Trigonal LiBiSi2O6 from first principles

This crystal was built from LiIrPb2O6 (R3) by replacing Pb by Si, then replacing Ir by Bi.

HSE06: hybrid DFT (our DFT code), gave the structure
G0W0@HSE06: many-body GW (VASP), at the HSE06 geometry
r2SCAN: meta-GGA DFT (our DFT code), relaxed for itself

Computing times, on virtual CPUs of a shared AMD EPYC server
Method | k-points | One run
HSE06 (our DFT code) | 8×8×8 | 49 s on 6 CPUs
HSE06 (VASP) | 3×3×3 | not given
r2SCAN (our DFT code) | 8×8×8 | 67 s on 1 CPU
r2SCAN (our DFT code, second run) | 8×8×8 | 37 s on 1 CPU
Hartree-Fock (VASP) | 3×3×3 | not given
G0W0@HSE06 (VASP) | 4×4×4 | not given
RPA@r2SCAN (VASP) | n/a | not given
G0W0+BSE (VASP) | 8×8×8 | not given
One run is the wall time to compute the 10-atom cell from scratch, at fixed geometry with those k-points, plus any analysis of its bands, orbitals and charges, which differs between methods. Semilocal runs correct the energies, forces and stresses of HSE06 (VASP) and Hartree-Fock (VASP) for a coarse k-mesh, and a single run's time leaves them out. The time of a method with +BSE in its name includes its semilocal bands and screening, but not the run whose gap it borrows. The RPA's time for a cell covers about twenty starts of its program, on the primitive cell and several k-meshes, which count as one run.

The G0W0@HSE06 gap is rough, as its basis and k-mesh aren't fully converged. Spin-orbit coupling is left out of the properties listed below, though the crystal holds Bi.

The crystal is trigonal (R3). Its primitive cell in fractional coordinates:
a, b, c = 5.051, 5.051, 5.051 Å; α, β, γ = 59.74°, 59.74°, 59.74°
Li 0.0023 0.0023 0.0023
O 0.4755 0.0389 0.5929
O 0.0389 0.5929 0.4755
O 0.5929 0.4755 0.0389
O 0.0709 0.5404 0.9974
O 0.5404 0.9974 0.0709
O 0.9974 0.0709 0.5404
Bi 0.5238 0.5238 0.5238
Si 0.7802 0.7802 0.7802
Si 0.2813 0.2813 0.2813

Li has 6 O at 2.19 to 2.26 Å; Si has 6 O at 1.77 to 1.83 Å.

Property | HSE06 | G0W0@HSE06 | r2SCAN
Band gap (eV) | 4.83 | 5.43 | 4.13
Formation energy (eV/atom) | −2.087 | n/a | −2.220
Volume per atom (Å³) | 9.06 | n/a | 9.13
Harmonic-mean electron mass (m_e) | 0.312 | n/a | 0.331
Harmonic-mean hole mass (m_e) | 1.09 | n/a | 1.25

In HSE06 the gap is indirect. Hartree-Fock typically makes a semiconductor's gap 5.9 eV too wide. Hartree-Fock in the program VASP disagrees on the band gap, giving 12.70 eV. Excitons were added by the Bethe-Salpeter equation (G0W0+BSE, in VASP), on r2SCAN bands moved rigidly to the gap of G0W0@HSE06. The equation's k-mesh and limited bands can put its refractive index 5% off, or 10% near the absorption edge. Too narrow a borrowed gap puts the excitons too low by as much, and an index too high. In G0W0+BSE, the mean refractive index at 589 nm is 2.15.

At 0 K, the machine-learned potential CHGNet 0.3.0 finds no imaginary vibration in a supercell of 80 atoms. The RPA's numerical error is about 5 meV per atom in a crystal with a clear gap and 15 in one without, or at times three times that, so it doesn't resolve smaller differences. In RPA@r2SCAN (VASP), at the HSE06 geometry, this crystal's formation energy from the elements is −2.275 eV/atom.